Relaxed structures: Tl2As2SnS6

Biaxial strain was applied to Tl2As2SnS6 in the (0001) plane. Positive strain is tensile. The atoms and the rest of the lattice relaxed, so that the only stress is the imposed one.

Tl2As2SnS6 (P-3), relaxed in r2SCAN (VASP):
{"group": "P-3", "cell": {"a": 6.715, "c": 7.305}, "sites": [["As", "2d", "1/3", "2/3", 0.0732], ["S", "6g", 0.119, 0.3357, 0.2267], ["Sn", "1a", 0, 0, 0], ["Tl", "2d", "1/3", "2/3", 0.6195]]}

Tl2As2SnS6 (P-3), -2.4% biaxial strain in the (0001) plane, relaxed in r2SCAN (VASP):
{"group": "P-3", "cell": {"a": 6.554, "c": 7.476}, "sites": [["As", "2d", "1/3", "2/3", 0.0701], ["S", "6g", 0.1064, 0.3338, 0.2226], ["Sn", "1a", 0, 0, 0], ["Tl", "2d", "1/3", "2/3", 0.6131]]}

Tl2As2SnS6 (P-3), -2.4% biaxial strain in the (0001) plane, relaxed in PBE (VASP):
{"group": "P-3", "cell": {"a": 6.602, "c": 7.705}, "sites": [["As", "2d", "1/3", "2/3", 0.0655], ["S", "6g", 0.0953, 0.3348, 0.2163], ["Sn", "1a", 0, 0, 0], ["Tl", "2d", "1/3", "2/3", 0.6109]]}

Tl2As2SnS6 (P-3), -1.2% biaxial strain in the (0001) plane, relaxed in r2SCAN (VASP):
{"group": "P-3", "cell": {"a": 6.634, "c": 7.377}, "sites": [["As", "2d", "1/3", "2/3", 0.0719], ["S", "6g", 0.1138, 0.3347, 0.2252], ["Sn", "1a", 0, 0, 0], ["Tl", "2d", "1/3", "2/3", 0.6174]]}

Tl2As2SnS6 (P-3), -1.2% biaxial strain in the (0001) plane, relaxed in PBE (VASP):
{"group": "P-3", "cell": {"a": 6.684, "c": 7.59}, "sites": [["As", "2d", "1/3", "2/3", 0.0677], ["S", "6g", 0.1038, 0.3355, 0.2194], ["Sn", "1a", 0, 0, 0], ["Tl", "2d", "1/3", "2/3", 0.617]]}

Tl2As2SnS6 (P-3), +1.2% biaxial strain in the (0001) plane, relaxed in r2SCAN (VASP):
{"group": "P-3", "cell": {"a": 6.795, "c": 7.246}, "sites": [["As", "2d", "1/3", "2/3", 0.074], ["S", "6g", 0.1227, 0.3369, 0.2277], ["Sn", "1a", 0, 0, 0], ["Tl", "2d", "1/3", "2/3", 0.6199]]}

Tl2As2SnS6 (P-3), +1.2% biaxial strain in the (0001) plane, relaxed in PBE (VASP):
{"group": "P-3", "cell": {"a": 6.846, "c": 7.424}, "sites": [["As", "2d", "1/3", "2/3", 0.0705], ["S", "6g", 0.1139, 0.3378, 0.223], ["Sn", "1a", 0, 0, 0], ["Tl", "2d", "1/3", "2/3", 0.6207]]}

Tl2As2SnS6 (P-3), +2.4% biaxial strain in the (0001) plane, relaxed in r2SCAN (VASP):
{"group": "P-3", "cell": {"a": 6.876, "c": 7.195}, "sites": [["As", "2d", "1/3", "2/3", 0.0744], ["S", "6g", 0.1257, 0.3383, 0.2281], ["Sn", "1a", 0, 0, 0], ["Tl", "2d", "1/3", "2/3", 0.6195]]}

Tl2As2SnS6 (P-3), +2.4% biaxial strain in the (0001) plane, relaxed in PBE (VASP):
{"group": "P-3", "cell": {"a": 6.927, "c": 7.358}, "sites": [["As", "2d", "1/3", "2/3", 0.0713], ["S", "6g", 0.1173, 0.3392, 0.224], ["Sn", "1a", 0, 0, 0], ["Tl", "2d", "1/3", "2/3", 0.6202]]}

Tl2As2SnS6 (P-3), +2.4% biaxial strain in the (0001) plane, other dimensions held, relaxed in r2SCAN (VASP):
{"group": "P-3", "cell": {"a": 6.876, "c": 7.303}, "sites": [["As", "2d", "1/3", "2/3", 0.0735], ["S", "6g", 0.1247, 0.3384, 0.225], ["Sn", "1a", 0, 0, 0], ["Tl", "2d", "1/3", "2/3", 0.622]]}

Tl2As2SnS6 (P-3), +2.4% biaxial strain in the (0001) plane, other dimensions held, relaxed in PBE (VASP):
{"group": "P-3", "cell": {"a": 6.927, "c": 7.5}, "sites": [["As", "2d", "1/3", "2/3", 0.0708], ["S", "6g", 0.1166, 0.3392, 0.2203], ["Sn", "1a", 0, 0, 0], ["Tl", "2d", "1/3", "2/3", 0.6264]]}
